Na3RbK2Bi2 (P3m1)

This crystal was built from Cs3RbK2Sb2 (P3m1) by replacing Sb by Bi, then replacing Cs by Na.

Method
VASP relaxed the cell in r2SCAN, with PBE PAW potentials (Na_pv, K_sv, Rb_sv, Bi_d), a 450 eV cutoff, Gaussian smearing of 0.1 eV. That geometry also served for mBEEF (VASP). A copy was also relaxed with PBEsol (VASP) and the machine-learned potential PET-MAD-S 1.6.

Computing times, on virtual CPUs of a shared Intel Xeon server
Method | k-points | One run
r2SCAN (VASP) | 8×8×4 | 3.4 min on 4 CPUs
PBEsol (VASP) | 8×8×4 | 4.7 min on 1 CPU
mBEEF (VASP) | 8×8×4 | 8.6 min on 2 CPUs
HSE06 (VASP) | 6×6×4 | 12 min on 16 CPUs
PET-MAD-S 1.6 | n/a | under 1 s on 1 CPU
One run is the wall time to compute the 8-atom cell from scratch, at fixed geometry with those k-points, plus any analysis of its bands, orbitals and charges, which differs between methods. HSE06 (VASP) takes its exact exchange from every second k-point along each axis.

Spin-orbit coupling is left out of the properties listed below, though the crystal holds Bi. mBEEF is a meta-GGA that was fitted to molecules, solids and adsorption together. mBEEF typically makes a semiconductor's gap 0.5 eV too narrow. The density of states is a broadened average over interpolated bands, and can be 20% or more from the value at the Fermi level itself.

Structure
The crystal is trigonal (P3m1). Its primitive cell in POSCAR format:
Na3RbK2Bi2
1.0
6.0129 0 0
-3.0064 5.2073 0
0 0 10.1269
K Rb Bi Na
2 1 2 3
Direct
0.6667 0.3333 0.1813
0.6667 0.3333 0.6191
0.3333 0.6667 0.8351
0 0 0.6666
0.3333 0.6667 0.1896
0 0 0.007
0 0 0.3502
0.3333 0.6667 0.495

Properties
Method | Band gap (eV) | Formation energy (eV/atom) | Volume per atom (Å³) | Density of states at E_F (states/eV per atom)
r2SCAN | 0.19 | −0.442 | 39.64 | n/a
PBEsol | 0.00 | −0.327 | 38.70 | 0.49
PET-MAD-S 1.6 | n/a | −0.447 | 39.56 | n/a
mBEEF | 0.07 | n/a | n/a | n/a

Stability
At 0 K, PET-MAD-S 1.6 finds it unstable against strain.